Computed properties of NbZr4TiN6 (P4mm)

This crystal was derived from HfZr4TiN6 (P4mm; itself made from ZrN by substitution) by replacing Hf by Nb.

Method
The geometry is from r2SCAN (our DFT code, 500 eV cutoff) under symmetry constraints. Single-point runs followed with the hybrid HSE06 (our DFT code). Values from PBEsol (our DFT code) and the machine-learned potential PET-OMat-S follow a separate relaxation.

Computing times, on virtual CPUs of a shared AMD EPYC server
Method | k-points | One run
r2SCAN (our DFT code) | 10×10×3 | 69 s on 1 CPU
r2SCAN (VASP) | 10×10×3 | not given
PBEsol (our DFT code) | 10×10×3 | 45 s on 1 CPU
r2SCAN+D3(BJ)-ATM (our DFT code) | 10×10×3 | 55 s on 1 CPU
HSE06 (our DFT code) | 10×10×3 | 2.5 min on 6 CPUs
PET-OMat-S | n/a | under 1 s on 1 CPU
One run is the wall time to compute the 12-atom cell from scratch, at fixed geometry with those k-points, plus any analysis of its bands, orbitals and charges, which differs between methods.

HSE06 tends to make a metal's bands too wide and its moments too large, so a GGA is often nearer to measurement. The density of states is a broadened average over interpolated bands, and can be 20% or more from the value at the Fermi level itself.

Structure
The crystal is tetragonal (P4mm). Its primitive cell in extended XYZ format, in Å:
12
Lattice="3.1892 0 0 0 3.1892 0 0 0 13.5337" pbc="T T T"
N 0 0 13.48
N 1.595 1.595 2.304
N 0 0 4.562
N 1.595 1.595 6.854
N 0 0 8.997
N 1.595 1.595 11.172
Ti 1.595 1.595 8.929
Zr 0 0 2.26
Zr 1.595 1.595 4.628
Zr 0 0 11.16
Zr 1.595 1.595 13.512
Nb 0 0 6.877

Properties
Property | r2SCAN | HSE06 | PBEsol | PET-OMat-S
Formation energy (eV/atom) | −1.782 | n/a | −1.778 | −1.639
Volume per atom (Å³) | 11.47 | n/a | 11.22 | 11.60
Bulk modulus (GPa) | n/a | n/a | 278 | 244
Density of states within 0.4 eV of E_F (states/eV per atom) | 0.37 | 0.31 | 0.37 | n/a
Shear modulus (GPa) | n/a | n/a | 162 | 124
Debye temperature from elasticity (K) | n/a | n/a | 698 | 615
Highest phonon at Γ (cm⁻¹) | n/a | n/a | 626 | 598

It has no band gap in r2SCAN, and the states at the Fermi level are mainly Zr d and Ti d. It has none in HSE06 either.

Stability
At 0 K, PBEsol finds no imaginary vibration at the zone centre, though PET-OMat-S finds it unstable, with imaginary vibration in a supercell of 48 atoms (down to 148i cm⁻¹).